Relaxed structures from a DFT study of Ru on Ti's site in SrTiO3 (Pm-3m)

They can include metastable forms and reference structures, such as a clean host or a free molecule. Learned potentials proposed many of the starting structures, and made any amorphous part.

A periodic cell (O36RuSr12Ti11, net moment 2 μB), relaxed in HSE06:
60
Lattice="3.9067 7.8133 3.9067 3.9067 3.9067 -7.8133 -3.9067 7.8133 -3.9067" pbc="T T T"
O 1.967 5.857 -7.808
O 1.964 9.75 -7.807
Sr -0.002 11.719 -7.806
Sr 3.909 11.718 -7.806
O 1.95 13.676 -7.774
Sr 3.908 15.624 -7.806
O 0.01 5.856 -5.86
Ti 1.921 5.86 -5.856
O 3.936 5.852 -5.861
O 1.968 7.804 -5.855
O 5.854 7.852 -5.858
Ti -1.952 9.768 -5.858
O 0.002 9.755 -5.872
Ti 1.952 9.766 -5.866
O 3.902 9.78 -5.853
Ti 5.853 9.757 -5.86
Ti 1.951 13.671 -5.863
O 3.908 13.671 -5.85
O 5.856 15.624 -5.86
O 3.907 17.573 -5.859
O 1.961 3.912 -5.845
O 1.942 11.71 -5.847
O 1.952 15.639 -5.841
O 1.951 1.963 -3.902
Sr 0 3.905 -3.9
O 1.965 5.872 -3.912
Sr -0.003 7.815 -3.911
Sr 3.907 7.81 -3.904
O -1.951 9.762 -3.947
O 1.941 9.753 -3.902
O 5.86 9.785 -3.893
Sr 0 11.719 -3.915
Sr 3.905 11.72 -3.914
O 1.954 13.662 -3.912
Sr 3.902 15.628 -3.911
O 1.963 3.915 -1.967
O 0.003 5.846 -1.961
Ti -1.948 5.869 -1.955
O -1.949 7.773 -1.956
O 1.937 7.821 -1.959
Ru -1.954 9.766 -1.954
O -0.031 9.773 -1.953
Ti 1.983 9.765 -1.958
O 3.896 9.77 -1.954
Ti 5.876 9.765 -1.954
O 1.944 11.714 -1.969
O -0.001 13.678 -1.955
Ti 1.936 13.673 -1.953
O 1.954 15.613 -1.973
Ti 1.953 5.859 -1.948
O 3.903 5.871 -1.942
Sr -0.004 3.907 -0.007
O 1.942 5.875 -0.007
Sr 3.909 7.811 0.003
O 1.939 9.768 -0.005
O 1.952 13.654 -0.014
O 3.905 9.768 1.943
O 1.956 7.815 1.953
Ti 1.952 9.766 1.953
Sr 3.903 7.814 3.899

A periodic cell (O36RuSr12Ti11, charge -1, net moment 1 μB), relaxed in HSE06:
60
Lattice="3.9067 7.8133 3.9067 3.9067 3.9067 -7.8133 -3.9067 7.8133 -3.9067" pbc="T T T"
O 0 9.769 -9.763
O 1.97 9.755 -7.808
Sr -0.003 11.718 -7.809
Sr 3.901 11.724 -7.813
Sr 3.902 15.627 -7.811
O 1.937 13.67 -7.729
O -0.003 5.866 -5.859
Ti 1.975 5.861 -5.854
O 3.861 5.854 -5.851
O 1.956 7.813 -5.86
O 5.856 7.86 -5.853
O 0.011 9.762 -5.89
Ti 1.954 9.766 -5.865
O 3.906 9.774 -5.863
Ti 5.861 9.752 -5.855
Ti 1.948 13.67 -5.893
O 3.912 13.667 -5.851
O 5.853 15.622 -5.861
O 1.944 3.913 -5.85
Ti -1.95 9.769 -5.828
O 1.946 11.707 -5.838
O 1.957 15.634 -5.837
O -1.939 9.769 -3.992
O 1.95 1.966 -3.917
O 1.939 5.878 -3.9
Sr -0.002 7.811 -3.915
Sr 3.907 7.814 -3.898
O 1.967 9.748 -3.914
O 5.861 9.785 -3.896
Sr 0.001 11.72 -3.912
Sr 3.908 11.721 -3.909
O 1.955 13.659 -3.897
O 5.855 13.673 -3.91
Sr 3.904 15.623 -3.911
O 1.959 3.919 -1.975
Ti -1.956 5.873 -1.959
O -0.001 5.852 -1.952
O -1.951 7.765 -1.962
O 1.95 7.813 -1.954
Ru -1.954 9.766 -1.954
O 0.044 9.771 -1.962
Ti 1.93 9.764 -1.96
O 3.908 9.759 -1.955
O 1.962 11.713 -1.964
O -0.002 13.67 -1.958
Ti 1.965 13.673 -1.971
O 1.949 15.618 -1.976
Ti 1.951 5.859 -1.949
O 3.894 5.863 -1.924
Ti 5.847 9.765 -1.936
Sr 0.003 3.901 -0.001
O 1.936 5.871 -0.006
Sr 3.908 7.815 0.004
O 1.957 9.766 0.003
Sr 3.904 11.717 0.002
O 1.951 13.654 -0.011
Sr 0.003 15.626 -0.003
O 3.9 9.772 1.943
O 1.959 7.817 1.953
Ti 1.953 9.766 1.953

A periodic cell (O36RuSr12Ti11, charge -2), relaxed in HSE06:
60
Lattice="3.9067 7.8133 3.9067 3.9067 3.9067 -7.8133 -3.9067 7.8133 -3.9067" pbc="T T T"
O 1.966 9.746 -7.806
Sr 0.002 11.722 -7.824
O 1.936 13.668 -7.733
O -0.013 5.878 -5.855
Ti 1.997 5.862 -5.852
O 3.825 5.856 -5.85
O 1.939 7.823 -5.853
O 5.861 7.895 -5.854
O 0.011 9.773 -5.889
Ti 1.957 9.766 -5.866
O 3.898 9.792 -5.867
Ti 1.944 13.67 -5.905
O 3.908 13.665 -5.854
O 5.852 15.609 -5.862
O 3.895 17.561 -5.859
Ti -1.946 9.768 -5.816
O 1.94 11.709 -5.84
O 1.947 15.628 -5.839
O -1.937 9.77 -3.987
O 1.952 1.965 -3.919
O 1.93 5.873 -3.895
Sr -3.903 7.817 -3.902
Sr -0.012 7.815 -3.906
Sr 3.917 7.809 -3.908
O 1.975 9.752 -3.919
O 5.864 9.791 -3.896
Sr -0.004 11.717 -3.897
Sr 3.912 11.725 -3.904
O 1.953 13.661 -3.895
O 5.847 13.675 -3.91
Sr 3.905 15.62 -3.912
O 1.965 3.917 -1.975
Ti -1.96 5.897 -1.961
O -1.955 7.732 -1.96
O 1.966 7.803 -1.961
O 3.918 9.747 -1.959
Ru -1.954 9.767 -1.953
O 0.081 9.769 -1.965
Ti 1.909 9.763 -1.961
O 1.98 11.721 -1.967
O 0.01 13.692 -1.955
Ti 1.972 13.672 -1.973
O 1.958 15.624 -1.975
O 0.007 5.834 -1.947
Ti 1.948 5.859 -1.948
O 3.895 5.852 -1.925
Ti 5.84 9.765 -1.935
O 5.832 11.717 -1.941
Sr 0.005 3.895 0.006
O 1.94 5.88 -0.007
Sr -0.005 7.824 -0.006
Sr 3.906 7.818 0.005
O 1.966 9.765 0.003
Sr -0.005 11.715 -0.004
Sr 3.899 11.714 -0.004
O 1.948 13.647 -0.011
O 3.903 9.774 1.947
Ti 1.959 5.823 1.96
O 1.961 7.83 1.956
Ti 1.952 9.766 1.953

A periodic cell (O36RuSr12Ti11, charge +4), relaxed in DD-RSH-CAM:
60
Lattice="3.9067 7.8133 3.9067 3.9067 3.9067 -7.8133 -3.9067 7.8133 -3.9067" pbc="T T T"
Ti 1.968 9.663 -9.75
O 0.015 9.792 -9.775
Ru 1.953 13.673 -9.766
O 1.954 13.665 -7.949
O 1.972 5.857 -7.814
Sr 0.002 7.813 -7.796
O 1.947 9.8 -7.829
Sr -0.042 11.69 -7.757
Sr 3.937 11.676 -7.78
Sr 3.947 15.645 -7.772
Ti -1.962 9.753 -5.991
O 1.994 3.908 -5.877
Ti 1.822 5.846 -5.868
O 4.042 5.868 -5.865
O 1.97 7.8 -5.869
O 3.921 9.734 -5.854
Ti 1.945 9.765 -5.853
O 1.962 11.733 -5.877
O 0.017 13.68 -5.886
O 3.906 13.675 -5.88
Ti 5.859 13.673 -5.86
O 1.97 15.623 -5.901
O -1.971 7.815 -5.818
O -0.018 9.759 -5.834
Ti 1.96 13.685 -5.73
Sr 0.041 11.749 -3.963
Sr 0.016 3.906 -3.903
O -1.963 5.885 -3.892
O 1.98 5.852 -3.925
Sr 0.056 7.783 -3.949
Sr 3.85 7.84 -3.865
O 5.867 9.74 -3.922
O 1.926 9.773 -3.889
Sr 3.889 11.719 -3.91
O 1.947 13.688 -3.909
O 1.959 17.565 -3.906
O -1.956 9.774 -3.771
O -0.015 5.892 -1.96
Ti 1.959 5.859 -1.961
O -1.958 7.946 -1.96
O -0.136 9.757 -1.952
O 3.905 9.78 -1.96
Ti 5.922 9.766 -2.017
O -1.951 11.587 -1.951
O 0 1.951 -1.933
O -1.949 3.922 -1.949
O 1.944 3.892 -1.935
O 1.936 7.826 -1.945
Ti 2.083 9.779 -1.945
O 1.912 11.717 -1.937
O -0.016 13.646 -1.946
Ti 1.889 13.672 -1.89
O 3.907 13.658 -1.947
Sr -0.035 3.951 -0.035
O 1.958 5.826 0.015
Sr 3.904 7.813 -0.016
O 1.933 9.768 0
Ti 1.936 5.963 1.937
O 1.947 7.798 1.947
Sr 3.862 7.792 3.863

A periodic cell (O36RuSr12Ti11, charge +3, net moment 3 μB), relaxed in DD-RSH-CAM:
60
Lattice="3.9067 7.8133 3.9067 3.9067 3.9067 -7.8133 -3.9067 7.8133 -3.9067" pbc="T T T"
O 0.007 9.778 -9.777
Ru 1.942 13.675 -9.771
O 1.936 15.569 -9.781
O 1.986 13.679 -7.889
O 2.025 5.848 -7.791
O -1.945 9.761 -7.804
O 1.962 9.779 -7.838
Sr -0.001 11.668 -7.755
Sr 3.906 11.678 -7.747
Sr 3.92 15.647 -7.741
Ti 1.79 5.841 -5.873
O 3.957 5.865 -5.871
O 1.919 7.803 -5.883
Ti -1.961 9.762 -5.942
O -0.011 9.769 -5.855
O 3.915 9.751 -5.872
Ti 5.831 9.821 -5.875
O 1.945 11.73 -5.878
O 5.851 11.702 -5.862
O 1.971 15.634 -5.872
Ti 1.938 9.742 -5.838
Ti 1.963 13.681 -5.773
O 3.919 13.674 -5.843
O 2.022 5.87 -3.959
Sr 0 7.784 -3.967
Sr 0.005 11.757 -3.99
Sr 0.018 3.898 -3.88
Sr 3.904 7.857 -3.876
O -1.937 9.768 -3.853
O 1.971 9.763 -3.913
O 5.863 9.758 -3.916
Sr 3.888 11.715 -3.942
O 1.936 13.664 -3.923
Sr 3.897 15.634 -3.91
O -1.952 3.919 -1.951
O 1.948 3.916 -1.967
O -0.009 5.862 -2.004
Ti 1.966 5.867 -1.957
O 3.904 5.899 -1.974
O -1.967 7.874 -1.97
O 1.866 7.853 -1.966
O -0.05 9.764 -1.963
Ti 2.104 9.772 -1.951
O 3.908 9.77 -1.954
Ti 5.936 9.78 -1.995
O 1.84 11.676 -1.962
O 5.867 11.715 -1.96
O 3.883 13.623 -1.962
O -0.022 13.671 -1.965
O 1.942 15.608 -1.952
O 0.007 1.95 -1.948
Ti -1.924 5.805 -1.932
Ti 1.86 13.672 -1.908
Sr -0.013 3.963 -0.05
O 1.947 5.863 -0.019
Sr 3.921 7.81 0
O 1.963 9.767 0.007
O 1.928 13.662 -0.018
Ti 1.965 9.765 1.939
Sr 3.885 7.777 3.857

A periodic cell (O36RuSr12Ti11, charge +2, net moment 2 μB), relaxed in DD-RSH-CAM:
60
Lattice="3.9067 7.8133 3.9067 3.9067 3.9067 -7.8133 -3.9067 7.8133 -3.9067" pbc="T T T"
O 1.953 7.822 -9.763
O 1.949 15.611 -9.768
Ti 1.968 9.724 -9.747
O 1.953 13.671 -7.91
O 1.958 5.858 -7.812
Sr 0.009 7.814 -7.807
Sr 3.897 7.83 -7.818
O -1.954 9.758 -7.803
O 1.943 9.765 -7.814
Sr -0.005 11.714 -7.803
Ti -1.953 9.763 -5.966
O 1.969 3.904 -5.858
O 0.01 5.855 -5.855
Ti 1.856 5.857 -5.86
O 3.99 5.856 -5.864
O 1.968 7.804 -5.857
Ti 1.948 9.767 -5.853
O 3.907 9.772 -5.855
O 1.949 11.728 -5.873
O 0.015 13.68 -5.887
O 3.9 13.672 -5.885
Ti 5.859 13.672 -5.86
O 1.955 15.627 -5.88
O 3.904 17.578 -5.862
O -1.956 7.812 -5.841
O -0.015 9.759 -5.834
Ti 1.95 13.676 -5.755
Sr 0 3.909 -3.903
O 1.973 5.855 -3.918
Sr 0.012 7.805 -3.908
Sr 3.893 7.819 -3.907
O 1.934 9.771 -3.896
O 5.864 9.77 -3.907
Sr 0.001 11.724 -3.917
Sr 3.905 11.716 -3.911
Sr 7.799 11.72 -3.916
O 1.952 13.68 -3.918
O -1.954 9.766 -3.812
O -0.001 5.854 -1.959
Ti 1.956 5.857 -1.961
O -1.95 7.829 -1.952
O 1.938 7.821 -1.957
Ru -1.954 9.767 -1.954
O -0.084 9.768 -1.951
Ti 2.048 9.768 -1.953
O 3.895 9.771 -1.959
Ti 5.908 9.765 -2.01
O 1.936 11.721 -1.957
O 0.002 13.674 -1.952
O 0.006 1.954 -1.929
O 1.957 3.897 -1.941
Ti 1.903 13.673 -1.897
O 1.962 5.861 0
Sr 0.009 7.796 0.005
Sr 3.894 7.811 -0.006
O 1.947 9.769 -0.003
Sr 0.011 11.718 0.008
O 1.948 13.669 0
Ti 1.936 5.902 1.934
O 1.953 7.803 1.949

A periodic cell (O36RuSr12Ti11, charge +1, net moment 3 μB), relaxed in DD-RSH-CAM:
60
Lattice="3.9067 7.8133 3.9067 3.9067 3.9067 -7.8133 -3.9067 7.8133 -3.9067" pbc="T T T"
O 1.95 7.823 -9.766
O -0.001 9.771 -9.766
O 1.948 15.602 -9.767
Sr -0.001 7.813 -7.806
O -1.956 9.763 -7.804
O 1.953 9.77 -7.819
Sr 0.001 11.726 -7.808
O 1.95 13.674 -7.839
O 0.01 5.86 -5.859
Ti 1.901 5.861 -5.86
O 3.933 5.853 -5.862
O 1.96 7.809 -5.864
Ti -1.954 9.767 -5.91
O -0.003 9.763 -5.86
Ti 1.949 9.766 -5.858
O 3.912 9.767 -5.858
Ti 5.848 9.806 -5.87
O 1.953 11.723 -5.862
O 3.908 13.672 -5.864
O 1.956 15.628 -5.864
Ti 1.952 13.671 -5.81
Sr 0.007 3.906 -3.908
O 1.957 5.86 -3.909
Sr 0.005 7.819 -3.905
Sr 3.901 7.806 -3.908
O -1.951 9.765 -3.881
O 1.949 9.766 -3.905
O 5.862 9.765 -3.907
Sr -0.002 11.713 -3.912
Sr 3.899 11.719 -3.906
O 1.955 13.676 -3.916
O 5.861 13.67 -3.909
O -0.002 1.954 -1.95
O 1.953 3.902 -1.951
O -0.006 5.859 -1.956
Ti 1.956 5.859 -1.956
O 3.908 5.863 -1.953
O -1.95 7.837 -1.955
Ru -1.954 9.766 -1.953
O -0.027 9.773 -1.952
Ti 2.004 9.764 -1.954
O 3.895 9.765 -1.955
Ti 5.888 9.766 -1.981
O 1.953 11.722 -1.954
O 5.859 11.717 -1.953
O 0 13.668 -1.955
O 1.95 15.624 -1.95
Ti -1.943 5.819 -1.943
O 1.946 7.816 -1.949
Ti 1.923 13.672 -1.927
Sr 0.001 0.01 0.002
Sr 0.001 3.905 0.002
O 1.952 5.856 0.005
Sr -0.004 7.814 -0.004
Sr 3.907 7.812 -0.007
O 1.952 9.769 0.002
Sr -0.003 11.708 -0.003
O 1.95 13.674 0
O 1.955 7.803 1.952
Ti 1.952 9.766 1.953

A periodic cell (O36RuSr12Ti11, net moment 2 μB), relaxed in DD-RSH-CAM:
60
Lattice="3.9067 7.8133 3.9067 3.9067 3.9067 -7.8133 -3.9067 7.8133 -3.9067" pbc="T T T"
O 1.966 5.857 -7.808
O 1.963 9.751 -7.808
Sr 0.002 11.721 -7.808
Sr 3.906 11.719 -7.808
O 1.951 13.676 -7.77
Sr 3.905 15.623 -7.808
O 0.01 5.856 -5.86
Ti 1.921 5.861 -5.856
O 3.938 5.853 -5.861
O 1.967 7.804 -5.855
O 5.855 7.857 -5.858
Ti -1.952 9.768 -5.862
O 0.003 9.755 -5.873
Ti 1.952 9.766 -5.866
O 3.902 9.781 -5.853
Ti 5.853 9.761 -5.86
Ti 1.95 13.671 -5.859
O 5.857 15.622 -5.86
O 3.906 17.572 -5.859
O 1.961 3.912 -5.847
O 1.942 11.711 -5.848
O 3.908 13.671 -5.849
O 1.952 15.638 -5.843
O -1.953 9.763 -3.951
O 1.952 1.962 -3.904
Sr 0 3.906 -3.899
O 1.965 5.871 -3.912
Sr -0.006 7.818 -3.908
Sr 3.911 7.808 -3.906
O 1.94 9.754 -3.901
O 5.86 9.784 -3.894
Sr -0.004 11.717 -3.913
Sr 3.905 11.719 -3.914
O 1.954 13.663 -3.91
Sr 3.902 15.628 -3.911
O 1.963 3.915 -1.966
O 0.003 5.845 -1.961
Ti -1.948 5.865 -1.954
O -1.949 7.769 -1.956
O 1.938 7.821 -1.959
Ru -1.954 9.766 -1.954
O -0.032 9.773 -1.953
Ti 1.984 9.764 -1.958
O 3.896 9.77 -1.954
Ti 5.875 9.765 -1.955
O 1.944 11.713 -1.967
O -0.001 13.68 -1.955
Ti 1.936 13.673 -1.952
O 1.954 15.614 -1.971
Ti 1.953 5.859 -1.948
O 3.903 5.87 -1.941
Sr -0.002 3.906 -0.005
O 1.942 5.875 -0.006
Sr 3.909 7.81 0.003
O 1.939 9.768 -0.005
O 1.952 13.655 -0.013
O 3.905 9.768 1.941
O 1.956 7.817 1.953
Ti 1.952 9.766 1.953
Sr 3.906 7.816 3.901

A periodic cell (O36RuSr12Ti11, charge -1, net moment 1 μB), relaxed in DD-RSH-CAM:
60
Lattice="3.9067 7.8133 3.9067 3.9067 3.9067 -7.8133 -3.9067 7.8133 -3.9067" pbc="T T T"
O 1.967 9.755 -7.81
Sr -0.005 11.718 -7.816
Sr 3.898 11.726 -7.819
Sr 3.897 15.621 -7.818
O 1.936 13.669 -7.73
O -0.003 5.869 -5.856
Ti 1.975 5.858 -5.855
O 3.859 5.855 -5.851
O 1.95 7.813 -5.86
O 5.856 7.855 -5.853
Ti 5.863 9.749 -5.855
O 0.012 9.765 -5.891
Ti 1.957 9.765 -5.866
O 3.907 9.777 -5.859
Ti 1.948 13.671 -5.888
O 5.853 15.624 -5.862
O 3.906 17.577 -5.86
Ti -1.95 9.767 -5.832
O 1.943 11.708 -5.837
O 3.911 13.666 -5.848
O 1.953 15.634 -5.839
O -1.938 9.77 -3.991
O 1.937 5.875 -3.899
Sr -3.898 7.817 -3.902
Sr -0.001 7.812 -3.913
Sr 3.905 7.812 -3.901
O 1.968 9.75 -3.915
O 5.861 9.784 -3.899
Sr 0.003 11.721 -3.906
Sr 3.908 11.724 -3.906
O 1.954 13.661 -3.894
O 5.854 13.673 -3.91
Sr 3.903 15.624 -3.914
O 1.962 3.917 -1.978
O -0.002 5.848 -1.955
Ti -1.958 5.876 -1.96
O -1.95 7.77 -1.961
O 1.955 7.813 -1.954
Ru -1.954 9.766 -1.954
O 0.046 9.77 -1.963
Ti 1.93 9.767 -1.958
O 3.909 9.756 -1.958
O 1.965 11.716 -1.962
O 0 13.675 -1.954
Ti 1.965 13.673 -1.97
O 1.952 15.618 -1.975
Ti 1.949 5.859 -1.947
O 3.893 5.861 -1.923
Ti 5.847 9.765 -1.937
O 5.847 11.723 -1.946
Sr 0.007 3.9 0.006
O 1.939 5.871 -0.004
Sr 3.908 7.815 0.006
O 1.959 9.766 0.003
O 5.857 9.778 -0.013
Sr 3.904 11.715 -0.001
O 1.951 13.654 -0.008
O 3.9 9.773 1.941
O 1.959 7.815 1.955
Ti 1.952 9.766 1.953

A periodic cell (O36RuSr12Ti11, charge -2), relaxed in DD-RSH-CAM:
60
Lattice="3.9067 7.8133 3.9067 3.9067 3.9067 -7.8133 -3.9067 7.8133 -3.9067" pbc="T T T"
Sr 3.921 7.795 -7.797
O 1.965 9.742 -7.804
Sr 0.012 11.732 -7.833
O 1.936 13.669 -7.71
O -0.019 5.877 -5.855
Ti 1.987 5.864 -5.851
O 3.802 5.857 -5.851
O 1.935 7.825 -5.854
O 5.86 7.918 -5.854
O 0.013 9.773 -5.891
Ti 1.957 9.766 -5.865
O 3.897 9.795 -5.868
Ti 1.943 13.667 -5.894
O 3.909 13.665 -5.851
O 5.851 15.603 -5.862
O 3.896 17.557 -5.86
Ti -1.945 9.771 -5.827
O 1.939 11.707 -5.837
O 1.946 15.628 -5.839
O -1.938 9.771 -4.01
O 1.927 5.873 -3.894
Sr -3.893 7.825 -3.892
Sr -0.017 7.826 -3.893
Sr 3.922 7.799 -3.921
O 1.979 9.753 -3.92
O 5.863 9.795 -3.897
Sr -0.013 11.706 -3.888
Sr 3.911 11.722 -3.908
O 1.954 13.661 -3.889
O 5.842 13.674 -3.91
Sr 3.906 15.624 -3.913
O 1.967 3.919 -1.976
Ti -1.959 5.885 -1.959
O -1.955 7.707 -1.96
O 1.971 7.801 -1.959
O 3.924 9.749 -1.958
Ru -1.954 9.765 -1.954
O 0.103 9.769 -1.962
Ti 1.918 9.761 -1.963
O 1.983 11.722 -1.965
O 0.009 13.695 -1.955
Ti 1.969 13.673 -1.97
O 1.959 15.625 -1.975
O 0.008 5.83 -1.946
Ti 1.948 5.859 -1.95
O 3.893 5.853 -1.922
Ti 5.843 9.765 -1.937
O 5.829 11.718 -1.942
O 1.94 5.884 -0.01
Sr -0.018 7.83 -0.018
Sr 3.907 7.815 0.006
O 1.969 9.764 0.002
O 5.859 9.778 -0.018
Sr -0.016 11.707 -0.016
Sr 3.901 11.717 0.001
O 1.949 13.644 -0.01
O 3.904 9.773 1.944
Ti 1.958 5.833 1.958
O 1.96 7.836 1.954
Ti 1.953 9.766 1.953
